Relaxed structures: PtPd8

Films of PtPd8 with (001) faces were cut to different thicknesses. Each has the bulk's composition, and bare surfaces. The in-plane lattice was held at the bulk's, and all atoms relaxed.

The (001) surface of PtPd8 (I4/mmm), 3.9 Å film, relaxed in r2SCAN:
18
Lattice="8.2897 0 0 0 8.2897 0 0 0 14.9407" pbc="T T F"
Pd 1.433 1.433 6.429
Pd 6.857 1.433 6.429
Pd 1.433 6.857 6.429
Pd 6.857 6.857 6.429
Pd 4.145 1.452 6.564
Pd 1.452 4.145 6.564
Pd 6.838 4.145 6.564
Pd 4.145 6.838 6.564
Pt 4.145 4.145 6.779
Pt 0 0 8.161
Pd 2.693 0 8.377
Pd 5.597 0 8.377
Pd 0 2.693 8.377
Pd 0 5.597 8.377
Pd 2.712 2.712 8.512
Pd 5.578 2.712 8.512
Pd 2.712 5.578 8.512
Pd 5.578 5.578 8.512

The (001) surface of PtPd8 (I4/mmm), 3.9 Å film, relaxed in PBEsol:
18
Lattice="8.226 0 0 0 8.226 0 0 0 14.9407" pbc="T T F"
Pd 1.408 1.408 6.467
Pd 6.818 1.408 6.467
Pd 1.408 6.818 6.467
Pd 6.818 6.818 6.467
Pd 4.113 1.422 6.565
Pd 1.422 4.113 6.565
Pd 6.804 4.113 6.565
Pd 4.113 6.804 6.565
Pt 4.113 4.113 6.727
Pt 0 0 8.214
Pd 2.691 0 8.376
Pd 5.535 0 8.376
Pd 0 2.691 8.376
Pd 0 5.535 8.376
Pd 2.705 2.705 8.474
Pd 5.521 2.705 8.474
Pd 2.705 5.521 8.474
Pd 5.521 5.521 8.474

The (001) surface of PtPd8 (I4/mmm), 5.8 Å film, relaxed in r2SCAN:
27
Lattice="8.2897 0 0 0 8.2897 0 0 0 16.8813" pbc="T T F"
Pd 1.38 1.38 6.534
Pd 4.145 1.412 6.486
Pd 6.91 1.38 6.534
Pd 1.412 4.145 6.486
Pd 6.877 4.145 6.486
Pd 1.38 6.91 6.534
Pd 4.145 6.877 6.486
Pd 6.91 6.91 6.534
Pt 4.145 4.145 6.579
Pt 0 0 8.441
Pd 2.794 0 8.441
Pd 5.496 0 8.441
Pd 0 2.794 8.441
Pd 2.756 2.756 8.441
Pd 5.534 2.756 8.441
Pd 0 5.496 8.441
Pd 2.756 5.534 8.441
Pd 5.534 5.534 8.441
Pd 1.38 1.38 10.348
Pd 6.91 1.38 10.348
Pt 4.145 4.145 10.303
Pd 1.38 6.91 10.348
Pd 6.91 6.91 10.348
Pd 4.145 1.412 10.396
Pd 1.412 4.145 10.396
Pd 6.877 4.145 10.396
Pd 4.145 6.877 10.396

The (001) surface of PtPd8 (I4/mmm), 5.8 Å film, relaxed in PBEsol:
27
Lattice="8.226 0 0 0 8.226 0 0 0 16.8813" pbc="T T F"
Pd 1.368 1.368 6.549
Pd 4.113 1.398 6.511
Pd 6.858 1.368 6.549
Pd 1.398 4.113 6.511
Pd 6.828 4.113 6.511
Pd 4.113 6.828 6.511
Pd 1.368 6.858 6.549
Pd 6.858 6.858 6.549
Pt 4.113 4.113 6.589
Pt 0 0 8.441
Pd 2.768 0 8.441
Pd 5.458 0 8.441
Pd 2.735 2.735 8.441
Pd 5.491 2.735 8.441
Pd 0 2.768 8.441
Pd 0 5.458 8.441
Pd 2.735 5.491 8.441
Pd 5.491 5.491 8.441
Pd 1.368 1.368 10.332
Pd 6.858 1.368 10.332
Pt 4.113 4.113 10.292
Pd 1.368 6.858 10.332
Pd 6.858 6.858 10.332
Pd 4.113 1.398 10.37
Pd 1.398 4.113 10.37
Pd 6.828 4.113 10.37
Pd 4.113 6.828 10.37

The (001) surface of PtPd8 (I4/mmm), 7.8 Å film, relaxed in r2SCAN:
36
Lattice="8.2897 0 0 0 8.2897 0 0 0 18.822" pbc="T T F"
Pd 1.39 1.39 6.523
Pd 4.145 1.427 6.488
Pd 6.9 1.39 6.523
Pd 1.427 4.145 6.488
Pd 6.862 4.145 6.488
Pd 1.39 6.9 6.523
Pd 4.145 6.862 6.488
Pd 6.9 6.9 6.523
Pt 4.145 4.145 6.603
Pt 0 0 8.411
Pd 2.787 0 8.415
Pd 5.502 0 8.415
Pd 0 2.787 8.415
Pd 0 5.502 8.415
Pd 2.761 2.761 8.476
Pd 5.528 2.761 8.476
Pd 2.761 5.528 8.476
Pd 5.528 5.528 8.476
Pd 1.384 1.384 10.346
Pd 6.906 1.384 10.346
Pd 1.384 6.906 10.346
Pd 6.906 6.906 10.346
Pd 4.145 1.357 10.407
Pd 1.357 4.145 10.407
Pt 4.145 4.145 10.411
Pd 6.932 4.145 10.407
Pd 4.145 6.932 10.407
Pt 0 0 12.219
Pd 2.717 0 12.334
Pd 5.572 0 12.334
Pd 0 2.717 12.334
Pd 2.755 2.755 12.299
Pd 5.535 2.755 12.299
Pd 2.755 5.535 12.299
Pd 5.535 5.535 12.299
Pd 0 5.572 12.334

The (001) surface of PtPd8 (I4/mmm), 7.8 Å film, relaxed in PBEsol:
36
Lattice="8.226 0 0 0 8.226 0 0 0 18.822" pbc="T T F"
Pd 1.378 1.378 6.549
Pd 4.113 1.409 6.524
Pd 6.848 1.378 6.549
Pd 1.409 4.113 6.524
Pd 6.817 4.113 6.524
Pd 1.378 6.848 6.549
Pd 4.113 6.817 6.524
Pd 6.848 6.848 6.549
Pt 4.113 4.113 6.617
Pt 0 0 8.422
Pd 2.76 0 8.427
Pd 5.466 0 8.427
Pd 0 2.76 8.427
Pd 0 5.466 8.427
Pd 2.74 2.74 8.477
Pd 5.486 2.74 8.477
Pd 2.74 5.486 8.477
Pd 5.486 5.486 8.477
Pd 1.373 1.373 10.345
Pd 6.853 1.373 10.345
Pd 1.373 6.853 10.345
Pd 6.853 6.853 10.345
Pd 4.113 1.353 10.395
Pd 1.353 4.113 10.395
Pt 4.113 4.113 10.4
Pd 6.873 4.113 10.395
Pd 4.113 6.873 10.395
Pt 0 0 12.205
Pd 2.704 0 12.298
Pd 5.522 0 12.298
Pd 0 2.704 12.298
Pd 2.735 2.735 12.273
Pd 5.491 2.735 12.273
Pd 0 5.522 12.298
Pd 2.735 5.491 12.273
Pd 5.491 5.491 12.273
